Tetragonal AuCuIn4 from first principles

AuCuIn4 was derived from AgCuIn4 (I422; itself made from AgIn2 by substitution) by replacing Ag by Au.

VASP relaxed the cell in PBEsol, with PBE PAW potentials (Cu, In_d, Au), a 500 eV cutoff, Gaussian smearing of 0.1 eV. A copy was also relaxed with the machine-learned potential MACE-MPA-0.

Computing times, on virtual CPUs of a shared server
Method | k-points | One run
PBEsol (VASP) | 8×8×8 | not given
r2SCAN (GPAW) | 8×8×8 | 5.1 min on 8 CPUs
MACE-MPA-0 | n/a | under 1 s on 1 CPU
One run is the wall time to compute the 6-atom cell from scratch, at fixed geometry with those k-points, plus any analysis of its bands, orbitals and charges, which differs between methods.

The density of states is a broadened average over interpolated bands, and can be 20% or more from the value at the Fermi level itself. A review of the runs doubts the density of states, as the k-mesh, or the interpolation on it, may be too coarse.

The crystal is tetragonal (I422). Its primitive cell in POSCAR format:
AuCuIn4
1.0
-3.3999 3.3999 2.6508
3.3999 -3.3999 2.6508
3.3999 3.3999 -2.6508
Cu Au In
1 1 4
Direct
0 0 0
0.5 0.5 0
0.0938 0.9062 0.5
0.9062 0.4062 0.8124
0.5938 0.0938 0.1876
0.4062 0.5938 0.5

Method | Formation energy (eV/atom) | Volume per atom (Å³) | Bulk modulus (GPa) | Density of states at E_F (states/eV per atom)
PBEsol | −0.097 | 20.43 | n/a | 0.37
MACE-MPA-0 | −0.083 | 21.72 | 60 | n/a

It has no band gap in PBEsol.

At 0 K, MACE-MPA-0 finds no imaginary vibration in a supercell of 48 atoms.